Relaxed structures: Ca2SnO4

Biaxial strain was applied to Ca2SnO4 in the (001) plane. Positive strain is tensile. The atoms and the rest of the lattice relaxed, so that the only stress is the imposed one.

Ca2SnO4 (Pbam), relaxed in AM05 (SIESTA):
{"group": "Pbam", "cell": {"a": 5.787, "b": 9.654, "c": 3.302}, "sites": [["Ca", "4g", 0.0743, 0.3172, 0], ["O", "4g", 0.23, 0.0492, 0], ["O", "4h", 0.1366, 0.8032, 0.5], ["Sn", "2b", 0, 0, 0.5]]}

Ca2SnO4 (Pbam), -3% biaxial strain in the (001) plane, relaxed in HSE06 (our DFT code):
{"group": "Pbam", "cell": {"a": 5.565, "b": 9.449, "c": 3.323}, "sites": [["Ca", "4g", 0.0713, 0.3183, 0], ["O", "4g", 0.2274, 0.0487, 0], ["O", "4h", 0.1383, 0.8054, 0.5], ["Sn", "2b", 0, 0, 0.5]]}

Ca2SnO4 (Pbam), -3% biaxial strain in the (001) plane, relaxed in PBEsol (our DFT code):
{"group": "Pbam", "cell": {"a": 5.557, "b": 9.375, "c": 3.331}, "sites": [["Ca", "4g", 0.0729, 0.3181, 0], ["O", "4g", 0.2296, 0.0495, 0], ["O", "4h", 0.1392, 0.8026, 0.5], ["Sn", "2b", 0, 0, 0.5]]}

Ca2SnO4 (Pbam), -3% biaxial strain in the (001) plane, relaxed in r2SCAN (our DFT code):
{"group": "Pbam", "cell": {"a": 5.573, "b": 9.422, "c": 3.331}, "sites": [["Ca", "4g", 0.072, 0.3182, 0], ["O", "4g", 0.2278, 0.0493, 0], ["O", "4h", 0.1385, 0.8043, 0.5], ["Sn", "2b", 0, 0, 0.5]]}

Ca2SnO4 (Pbam), -3% biaxial strain in the (001) plane, relaxed in HISS (our DFT code):
{"group": "Pbam", "cell": {"a": 5.541, "b": 9.413, "c": 3.304}, "sites": [["Ca", "4g", 0.0707, 0.3183, 0], ["O", "4g", 0.226, 0.0486, 0], ["O", "4h", 0.1381, 0.8063, 0.5], ["Sn", "2b", 0, 0, 0.5]]}

Ca2SnO4 (Pbam), -1.5% biaxial strain in the (001) plane, relaxed in r2SCAN (our DFT code):
{"group": "Pbam", "cell": {"a": 5.659, "b": 9.568, "c": 3.297}, "sites": [["Ca", "4g", 0.071, 0.3184, 0], ["O", "4g", 0.2277, 0.0488, 0], ["O", "4h", 0.1371, 0.8059, 0.5], ["Sn", "2b", 0, 0, 0.5]]}

Ca2SnO4 (Pbam), -1.5% biaxial strain in the (001) plane, relaxed in HISS (our DFT code):
{"group": "Pbam", "cell": {"a": 5.626, "b": 9.559, "c": 3.271}, "sites": [["Ca", "4g", 0.0697, 0.3185, 0], ["O", "4g", 0.2258, 0.048, 0], ["O", "4h", 0.1366, 0.8078, 0.5], ["Sn", "2b", 0, 0, 0.5]]}

Ca2SnO4 (Pbam), +1.5% biaxial strain in the (001) plane, relaxed in r2SCAN (our DFT code):
{"group": "Pbam", "cell": {"a": 5.831, "b": 9.859, "c": 3.24}, "sites": [["Ca", "4g", 0.0701, 0.3179, 0], ["O", "4g", 0.2266, 0.048, 0], ["O", "4h", 0.1343, 0.8085, 0.5], ["Sn", "2b", 0, 0, 0.5]]}

Ca2SnO4 (Pbam), +1.5% biaxial strain in the (001) plane, relaxed in HISS (our DFT code):
{"group": "Pbam", "cell": {"a": 5.798, "b": 9.85, "c": 3.217}, "sites": [["Ca", "4g", 0.069, 0.3181, 0], ["O", "4g", 0.2243, 0.0471, 0], ["O", "4h", 0.1337, 0.8104, 0.5], ["Sn", "2b", 0, 0, 0.5]]}

Ca2SnO4 (Pbam), +3% biaxial strain in the (001) plane, relaxed in r2SCAN (our DFT code):
{"group": "Pbam", "cell": {"a": 5.917, "b": 10.005, "c": 3.218}, "sites": [["Ca", "4g", 0.0704, 0.3171, 0], ["O", "4g", 0.2253, 0.0477, 0], ["O", "4h", 0.133, 0.8095, 0.5], ["Sn", "2b", 0, 0, 0.5]]}

Ca2SnO4 (Pbam), +3% biaxial strain in the (001) plane, relaxed in HISS (our DFT code):
{"group": "Pbam", "cell": {"a": 5.883, "b": 9.995, "c": 3.196}, "sites": [["Ca", "4g", 0.0696, 0.3172, 0], ["O", "4g", 0.2229, 0.0467, 0], ["O", "4h", 0.1323, 0.8114, 0.5], ["Sn", "2b", 0, 0, 0.5]]}

Ca2SnO4 (Pbam), +3% biaxial strain in the (001) plane, relaxed in AM05 (SIESTA):
{"group": "Pbam", "cell": {"a": 5.96, "b": 9.943, "c": 3.254}, "sites": [["Ca", "4g", 0.0762, 0.3157, 0], ["O", "4g", 0.2284, 0.048, 0], ["O", "4h", 0.1324, 0.8052, 0.5], ["Sn", "2b", 0, 0, 0.5]]}

Ca2SnO4 (Pbam), +3% biaxial strain in the (001) plane, other dimensions held, relaxed in r2SCAN (our DFT code):
{"group": "Pbam", "cell": {"a": 5.917, "b": 10.005, "c": 3.266}, "sites": [["Ca", "4g", 0.0706, 0.3165, 0], ["O", "4g", 0.2238, 0.0483, 0], ["O", "4h", 0.1339, 0.8099, 0.5], ["Sn", "2b", 0, 0, 0.5]]}

Ca2SnO4 (Pbam), +3% biaxial strain in the (001) plane, other dimensions held, relaxed in HISS (our DFT code):
{"group": "Pbam", "cell": {"a": 5.883, "b": 9.995, "c": 3.242}, "sites": [["Ca", "4g", 0.0698, 0.3166, 0], ["O", "4g", 0.2214, 0.0473, 0], ["O", "4h", 0.1331, 0.8118, 0.5], ["Sn", "2b", 0, 0, 0.5]]}
